Relaxed structures: FeGe

Films of FeGe with (10-10) faces were cut to different thicknesses. Each has the bulk's composition, and bare surfaces. The in-plane lattice was held at the bulk's, and all atoms relaxed.

FeGe (P6/mmm), spin-polarized, relaxed in PBE (VASP):
{"group": "P6/mmm", "cell": {"a": 4.961, "c": 4.044}, "sites": [["Fe", "3f", 0, 0.5, 0], ["Ge", "1a", 0, 0, 0], ["Ge", "2d", "1/3", "2/3", 0.5]]}

The (10-10) surface of FeGe (P6/mmm), 5.7 Å film, spin-polarized, relaxed in PBE (VASP):
8
Lattice="4.9614 0 0 0 4.044 0 0 0 17.3034" pbc="T T F"
Ge 2.481 0 6.476
Fe 0 0 6.565
Ge 0 2.022 7.833
Fe 1.24 0 8.652
Fe 3.721 0 8.652
Ge 2.481 2.022 9.471
Fe 2.481 0 10.738
Ge 0 0 10.827

The (10-10) surface of FeGe (P6/mmm), 10.0 Å film, spin-polarized, relaxed in PBE (VASP):
14
Lattice="4.9614 0 0 0 4.044 0 0 0 21.6068" pbc="T T F"
Ge 2.481 0 6.468
Fe 0 0 6.579
Ge 0 2.022 7.818
Fe 1.247 0 8.65
Fe 3.715 0 8.65
Ge 2.481 2.022 9.353
Ge 0 0 10.803
Fe 2.481 0 10.803
Ge 2.481 2.022 12.254
Fe 1.247 0 12.957
Fe 3.715 0 12.957
Ge 0 2.022 13.788
Fe 0 0 15.027
Ge 2.481 0 15.138

The (10-10) surface of FeGe (P6/mmm), 14.3 Å film, spin-polarized, relaxed in PBE (VASP):
20
Lattice="4.9614 0 0 0 4.044 0 0 0 25.9102" pbc="T T F"
Ge 2.481 0 6.468
Fe 0 0 6.582
Ge 0 2.022 7.814
Fe 1.249 0 8.655
Fe 3.712 0 8.655
Ge 2.481 2.022 9.351
Ge 0 0 10.796
Fe 2.481 0 10.813
Ge 2.481 2.022 12.234
Fe 1.24 0 12.955
Fe 3.721 0 12.955
Ge 0 2.022 13.676
Fe 0 0 15.097
Ge 2.481 0 15.114
Ge 0 2.022 16.559
Fe 1.231 0 17.255
Fe 3.73 0 17.255
Ge 2.481 2.022 18.096
Fe 2.481 0 19.328
Ge 0 0 19.442
